Relaxed structures: Ge3C

Films of Ge3C with (11-20) faces were cut to different thicknesses. Each has the bulk's composition, and bare surfaces. The in-plane lattice was held at the bulk's, and all atoms relaxed.

The (11-20) surface of Ge3C (P-6m2), 3.6 Å film, relaxed in PBE:
16
Lattice="12.5032 0 0 0 6.3275 0 0 0 14.8244" pbc="T T F"
Ge 4.966 5.536 5.646
Ge 7.537 5.536 5.646
C 0.704 5.537 7.311
C 11.799 5.537 7.311
Ge 1.774 0.791 7.413
Ge 4.221 0.791 7.411
Ge 8.282 0.791 7.411
Ge 10.729 0.791 7.413
Ge 1.774 3.955 7.412
Ge 4.221 3.955 7.413
Ge 8.282 3.955 7.413
Ge 10.729 3.955 7.412
C 0.704 2.373 7.514
C 11.799 2.373 7.514
Ge 4.966 2.372 9.179
Ge 7.537 2.372 9.179

The (11-20) surface of Ge3C (P-6m2), 5.5 Å film, relaxed in PBE:
24
Lattice="12.5032 0 0 0 6.3275 0 0 0 16.6489" pbc="T T F"
Ge 3.847 1.37 5.951
Ge 8.657 1.37 5.951
Ge 1.317 0.915 6.619
Ge 11.186 0.915 6.619
Ge 4.983 5.576 6.621
Ge 7.52 5.576 6.621
C 0.668 5.277 6.96
C 11.835 5.277 6.96
Ge 4.957 1.601 8.324
Ge 7.547 1.601 8.324
C 0.747 2.083 8.324
C 11.756 2.083 8.324
Ge 1.558 4.004 8.324
Ge 4.06 4 8.324
Ge 8.443 4 8.324
Ge 10.945 4.004 8.324
C 0.668 5.277 9.689
C 11.835 5.277 9.689
Ge 1.317 0.915 10.03
Ge 11.186 0.915 10.03
Ge 4.983 5.576 10.028
Ge 7.52 5.576 10.028
Ge 3.847 1.37 10.698
Ge 8.657 1.37 10.698

The (11-20) surface of Ge3C (P-6m2), 7.3 Å film, relaxed in PBE:
32
Lattice="12.5032 0 0 0 6.3275 0 0 0 18.4733" pbc="T T F"
Ge 3.682 1.438 5.723
Ge 8.822 1.438 5.723
Ge 4.933 5.77 6.522
Ge 7.571 5.77 6.522
Ge 1.307 0.885 6.709
Ge 11.196 0.885 6.709
C 0.676 5.307 7.19
C 11.827 5.307 7.19
Ge 4.981 1.733 8.061
Ge 7.523 1.733 8.061
Ge 4.071 4.092 8.221
Ge 8.433 4.092 8.221
C 0.764 2.048 8.399
C 11.739 2.048 8.399
Ge 1.554 4.036 8.464
Ge 10.949 4.036 8.464
Ge 1.554 0.872 10.009
Ge 10.949 0.872 10.009
C 0.764 5.212 10.074
C 11.739 5.212 10.074
Ge 4.071 0.929 10.252
Ge 8.433 0.929 10.252
Ge 4.981 4.897 10.412
Ge 7.523 4.897 10.412
C 0.676 2.143 11.283
C 11.827 2.143 11.283
Ge 1.307 4.049 11.765
Ge 11.196 4.049 11.765
Ge 4.933 2.606 11.951
Ge 7.571 2.606 11.951
Ge 3.682 4.602 12.751
Ge 8.822 4.602 12.751

The (11-20) surface of Ge3C (P-6m2), 9.1 Å film, relaxed in PBE:
40
Lattice="12.5032 0 0 0 6.3275 0 0 0 20.2978" pbc="T T F"
Ge 3.629 1.524 5.717
Ge 8.874 1.524 5.717
Ge 4.914 5.819 6.388
Ge 7.589 5.819 6.388
Ge 1.31 0.929 6.826
Ge 11.193 0.929 6.826
C 0.678 5.345 7.246
C 11.826 5.345 7.246
Ge 4.978 1.783 8.004
Ge 7.525 1.783 8.004
Ge 4.04 4.121 8.057
Ge 8.463 4.121 8.057
C 0.773 2.06 8.543
C 11.73 2.06 8.543
Ge 1.548 4.064 8.498
Ge 10.955 4.064 8.498
Ge 1.533 0.942 10.149
Ge 4.062 0.907 10.149
Ge 8.441 0.907 10.149
Ge 10.971 0.942 10.149
Ge 5.011 4.969 10.149
Ge 7.492 4.969 10.149
C 0.782 5.17 10.149
C 11.722 5.17 10.149
C 0.773 2.06 11.754
C 11.73 2.06 11.754
Ge 1.548 4.064 11.799
Ge 10.955 4.064 11.799
Ge 4.04 4.121 12.24
Ge 8.463 4.121 12.24
Ge 4.978 1.783 12.294
Ge 7.525 1.783 12.294
C 0.678 5.345 13.052
C 11.826 5.345 13.052
Ge 1.31 0.929 13.472
Ge 11.193 0.929 13.472
Ge 4.914 5.819 13.909
Ge 7.589 5.819 13.909
Ge 3.629 1.524 14.58
Ge 8.874 1.524 14.58
